Computed properties of Sc2ZnIn (P4/mmm)

The starting structure is a calculated one from the Alexandria database (agm003186523).

How was it computed?
The geometry is from r2SCAN (our DFT code, 500 eV cutoff) under symmetry constraints. Values from the hybrid HSE06 (our DFT code), PBEsol (our DFT code) and the machine-learned potential SevenNet-l3i5 follow a separate relaxation.

Computing times, on virtual CPUs of a shared AMD EPYC server
Method | k-points | One run
r2SCAN (our DFT code) | 11×11×6 | 36 s on 1 CPU
PBEsol (our DFT code) | 11×11×6 | 19 s on 1 CPU
r2SCAN+SOC (our DFT code) | 11×11×6 | 48 s on 1 CPU
rMS-RPBEl (VASP) | 11×11×6 | not given
HSE06 (our DFT code) | 9×9×5 | 52 s on 2 CPUs
SevenNet-l3i5 | n/a | under 1 s on 1 CPU
One run is the wall time to compute the 4-atom cell from scratch, at fixed geometry with those k-points, plus any analysis of its bands, orbitals and charges, which differs between methods.

HSE06 tends to make a metal's bands too wide and its moments too large, so a GGA is often nearer to measurement. The density of states is a broadened average over interpolated bands, and can be 20% or more from the value at the Fermi level itself.

Where are the atoms?
The crystal is tetragonal (P4/mmm). Its primitive cell in extended XYZ format, in Å:
4
Lattice="3.4136 0 0 0 0 -3.4136 0 6.9789 0" pbc="T T T"
Sc 0 1.596 0
Sc 0 5.383 0
Zn 1.707 0 -1.707
In 1.707 3.489 -1.707

What is known of its stability?
At 0 K, r2SCAN finds no imaginary vibration at the zone centre, though SevenNet-l3i5 finds a vibration that is very soft or unstable.

What does the calculation predict?
Formation energy (eV/atom): r2SCAN gives −0.495, HSE06 gives −0.469, PBEsol gives −0.454, SevenNet-l3i5 gives −0.419
Volume per atom (Å³): r2SCAN gives 20.33, HSE06 gives 20.50, PBEsol gives 19.75, SevenNet-l3i5 gives 20.79
Bulk modulus (GPa): HSE06 gives 76, PBEsol gives 79, SevenNet-l3i5 gives 63
Density of states at E_F (states/eV per atom): r2SCAN gives 0.67, HSE06 gives 0.50, PBEsol gives 0.75
Shear modulus (GPa): HSE06 gives 46, PBEsol gives 42, SevenNet-l3i5 gives 17
Debye temperature from elasticity (K): HSE06 gives 349, PBEsol gives 334, SevenNet-l3i5 gives 219
Highest phonon at Γ (cm⁻¹): r2SCAN gives 228, HSE06 gives 227, PBEsol gives 227, SevenNet-l3i5 gives 167

It has no band gap in r2SCAN, and the states at the Fermi level are mainly Sc d. It has none in HSE06 either.